Crystal record: CrFeGa2 (P4/mmm)

CrFeGa2 was modelled from CrFeZn2 (P4/mmm; itself made from MnZn by substitution) by replacing Zn by Ga.

Structure relaxed by PBE in the program VASP. Also run on that structure: PBEsol (GPAW). Relaxed separately: the machine-learned potential SevenNet-0.

Computing times, on virtual CPUs of a shared server
Method | k-points | One run
PBE (VASP) | 10×10×6 | not given
PBEsol (GPAW) | 10×10×6 | 7.1 min on 2 CPUs
SevenNet-0 | n/a | under 1 s on 1 CPU
One run is the wall time to compute the 8-atom cell from scratch, at fixed geometry with those k-points, plus any analysis of its bands, orbitals and charges, which differs between methods.

The cell's proportions changed by 29% as it relaxed. The density of states is a broadened average over interpolated bands, and can be 20% or more from the value at the Fermi level itself. Bulk CrFeGa2 was computed with one antiparallel order, which can lower its symmetry. At its relaxed geometry under PBE, the parallel order ends about 60 meV per magnetic atom higher, and no other order was tried.

The crystal is tetragonal (P4/mmm). Its 8-atom cell in extended XYZ format, in Å:
8
Lattice="0 -2.9691 -2.9691 0 -2.9691 2.9691 -6.0333 0 0" pbc="T T T"
Cr -3.017 0 0
Cr -3.017 -2.969 0
Fe 0 0 0
Fe 0 -2.969 0
Ga -4.666 -1.485 -1.485
Ga -1.367 -1.485 -1.485
Ga -4.666 -1.485 1.485
Ga -1.367 -1.485 1.485

Method | Formation energy (eV/atom) | Volume per atom (Å³) | Bulk modulus (GPa) | Density of states within 0.4 eV of E_F (states/eV per atom)
PBE | 0.005 | 13.30 | n/a | 0.75
SevenNet-0 | −0.079 | 12.79 | 120 | n/a
PBEsol | n/a | n/a | n/a | 0.81

It has no band gap in PBE, and the states at the Fermi level are mainly Fe d and Cr d.

At 0 K, SevenNet-0 finds it unstable, with imaginary vibration at the zone centre (down to 91i cm⁻¹).